Relaxed structures: La2Zn17

In La2Zn17, one La atom in 4 was replaced by Ca, Zr or Hf. All runs used one cell of 38 atoms, in which the atoms and the lattice relaxed.

La2Zn17 (R-3m), relaxed in r2SCAN:
{"group": "R-3m", "cell": {"a": 9.023, "c": 13.16}, "sites": [["La", "6c", 0, 0, 0.337], ["Zn", "6c", 0, 0, 0.098], ["Zn", "9d", 0, 0.5, 0.5], ["Zn", "18f", 0, 0.2887, 0], ["Zn", "18h", 0.0049, 0.5025, 0.1554]]}

La2Zn17 (R-3m), relaxed in r2SCAN+rVV10:
{"group": "R-3m", "cell": {"a": 8.979, "c": 13.091}, "sites": [["La", "6c", 0, 0, 0.3372], ["Zn", "6c", 0, 0, 0.098], ["Zn", "9d", 0, 0.5, 0.5], ["Zn", "18f", 0, 0.2889, 0], ["Zn", "18h", 0.0048, 0.5024, 0.1552]]}

Ca substituting for La in La2Zn17 (R-3m), 1 in 4, relaxed in r2SCAN:
{"group": "R3m", "cell": {"a": 9.004, "c": 26.263}, "sites": [["Ca", "3a", 0, 0, 0.669], ["La", "3a", 0, 0, 0.1687], ["La", "3a", 0, 0, 0.3315], ["La", "3a", 0, 0, 0.8311], ["Zn", "3a", 0, 0, 0.0491], ["Zn", "3a", 0, 0, 0.4511], ["Zn", "3a", 0, 0, 0.5501], ["Zn", "3a", 0, 0, 0.9511], ["Zn", "9b", 0.0001, 0.5, 0.2501], ["Zn", "9b", 0.0044, 0.5022, 0.4219], ["Zn", "9b", 0.005, 0.5025, 0.9227], ["Zn", "9b", 0.1674, 0.3347, 0.0831], ["Zn", "9b", 0.1691, 0.3382, 0.9111], ["Zn", "9b", 0.1698, 0.3397, 0.4104], ["Zn", "18c", 0.0424, 0.3741, 0.6667], ["Zn", "18c", 0.045, 0.3783, 0.1667]]}

Ca substituting for La in La2Zn17 (R-3m), 1 in 4, relaxed in PBEsol:
{"group": "R3m", "cell": {"a": 8.941, "c": 26.083}, "sites": [["Ca", "3a", 0, 0, 0.3311], ["La", "3a", 0, 0, 0.1689], ["La", "3a", 0, 0, 0.6685], ["La", "3a", 0, 0, 0.8313], ["Zn", "3a", 0, 0, 0.0492], ["Zn", "3a", 0, 0, 0.4498], ["Zn", "3a", 0, 0, 0.5491], ["Zn", "3a", 0, 0, 0.9507], ["Zn", "9b", 0.0004, 0.5002, 0.75], ["Zn", "9b", 0.0015, 0.5008, 0.2503], ["Zn", "9b", 0.0052, 0.5026, 0.4228], ["Zn", "9b", 0.0068, 0.5034, 0.9233], ["Zn", "9b", 0.1688, 0.3375, 0.9107], ["Zn", "9b", 0.1695, 0.3389, 0.4102], ["Zn", "18c", 0, 0.29, 0.5], ["Zn", "18c", 0.0015, 0.294, 0]]}

Zr substituting for La in La2Zn17 (R-3m), 1 in 4, relaxed in r2SCAN:
{"group": "R3m", "cell": {"a": 8.941, "c": 26.101}, "sites": [["La", "3a", 0, 0, 0.1685], ["La", "3a", 0, 0, 0.6682], ["La", "3a", 0, 0, 0.831], ["Zn", "3a", 0, 0, 0.0481], ["Zn", "3a", 0, 0, 0.4479], ["Zn", "3a", 0, 0, 0.548], ["Zn", "3a", 0, 0, 0.9509], ["Zn", "9b", 0.0008, 0.5004, 0.7502], ["Zn", "9b", 0.0037, 0.5018, 0.2505], ["Zn", "9b", 0.006, 0.503, 0.4217], ["Zn", "9b", 0.0154, 0.5077, 0.9245], ["Zn", "9b", 0.1669, 0.3339, 0.4093], ["Zn", "9b", 0.1684, 0.3368, 0.9109], ["Zn", "18c", 0.0044, 0.297, 0.9998], ["Zn", "18c", 0.0441, 0.3771, 0.1671], ["Zr", "3a", 0, 0, 0.3345]]}

Zr substituting for La in La2Zn17 (R-3m), 1 in 4, relaxed in PBEsol:
{"group": "R3m", "cell": {"a": 8.88, "c": 25.934}, "sites": [["La", "3a", 0, 0, 0.169], ["La", "3a", 0, 0, 0.3318], ["La", "3a", 0, 0, 0.8315], ["Zn", "3a", 0, 0, 0.0494], ["Zn", "3a", 0, 0, 0.4518], ["Zn", "3a", 0, 0, 0.5523], ["Zn", "3a", 0, 0, 0.9517], ["Zn", "9b", 0.0012, 0.5006, 0.9243], ["Zn", "9b", 0.0029, 0.5014, 0.4231], ["Zn", "9b", 0.1673, 0.3345, 0.5831], ["Zn", "9b", 0.1689, 0.3378, 0.0827], ["Zn", "9b", 0.17, 0.34, 0.9112], ["Zn", "9b", 0.175, 0.35, 0.4085], ["Zn", "18c", 0.0003, 0.291, 0.4996], ["Zn", "18c", 0.0397, 0.3686, 0.6669], ["Zr", "3a", 0, 0, 0.6656]]}

Hf substituting for La in La2Zn17 (R-3m), 1 in 4, relaxed in r2SCAN:
{"group": "R3m", "cell": {"a": 8.935, "c": 26.085}, "sites": [["Hf", "3a", 0, 0, 0.6654], ["La", "3a", 0, 0, 0.169], ["La", "3a", 0, 0, 0.3319], ["La", "3a", 0, 0, 0.8314], ["Zn", "3a", 0, 0, 0.0491], ["Zn", "3a", 0, 0, 0.4522], ["Zn", "3a", 0, 0, 0.5527], ["Zn", "3a", 0, 0, 0.9519], ["Zn", "9b", 0.0003, 0.5001, 0.9241], ["Zn", "9b", 0.0027, 0.5014, 0.4226], ["Zn", "9b", 0.1673, 0.3347, 0.5831], ["Zn", "9b", 0.1689, 0.3377, 0.0826], ["Zn", "9b", 0.1698, 0.3396, 0.9118], ["Zn", "9b", 0.1751, 0.3502, 0.4085], ["Zn", "18c", 0.0003, 0.2894, 0.4995], ["Zn", "18c", 0.04, 0.3681, 0.6669]]}

Hf substituting for La in La2Zn17 (R-3m), 1 in 4, relaxed in PBEsol:
{"group": "R3m", "cell": {"a": 8.875, "c": 25.926}, "sites": [["Hf", "3a", 0, 0, 0.3344], ["La", "3a", 0, 0, 0.1686], ["La", "3a", 0, 0, 0.6682], ["La", "3a", 0, 0, 0.831], ["Zn", "3a", 0, 0, 0.0483], ["Zn", "3a", 0, 0, 0.4471], ["Zn", "3a", 0, 0, 0.5479], ["Zn", "3a", 0, 0, 0.9506], ["Zn", "9b", 0.0019, 0.501, 0.7503], ["Zn", "9b", 0.0052, 0.5026, 0.2508], ["Zn", "9b", 0.0069, 0.5035, 0.4221], ["Zn", "9b", 0.0181, 0.5091, 0.9251], ["Zn", "9b", 0.1672, 0.3343, 0.409], ["Zn", "9b", 0.1676, 0.3352, 0.91], ["Zn", "18c", 0.0051, 0.2994, 0.9998], ["Zn", "18c", 0.0428, 0.3759, 0.1671]]}

Hf substituting for La in La2Zn17 (R-3m), 1 in 4, relaxed in r2SCAN+rVV10:
{"group": "R3m", "cell": {"a": 8.892, "c": 25.955}, "sites": [["Hf", "3a", 0, 0, 0.6657], ["La", "3a", 0, 0, 0.1691], ["La", "3a", 0, 0, 0.3318], ["La", "3a", 0, 0, 0.8313], ["Zn", "3a", 0, 0, 0.0491], ["Zn", "3a", 0, 0, 0.4522], ["Zn", "3a", 0, 0, 0.5527], ["Zn", "3a", 0, 0, 0.9519], ["Zn", "9b", 0.0003, 0.5002, 0.9241], ["Zn", "9b", 0.0028, 0.5014, 0.4226], ["Zn", "9b", 0.1673, 0.3346, 0.5831], ["Zn", "9b", 0.1688, 0.3376, 0.0826], ["Zn", "9b", 0.1697, 0.3394, 0.9116], ["Zn", "9b", 0.175, 0.3499, 0.4085], ["Zn", "18c", 0.0003, 0.2896, 0.4995], ["Zn", "18c", 0.04, 0.3683, 0.6669]]}
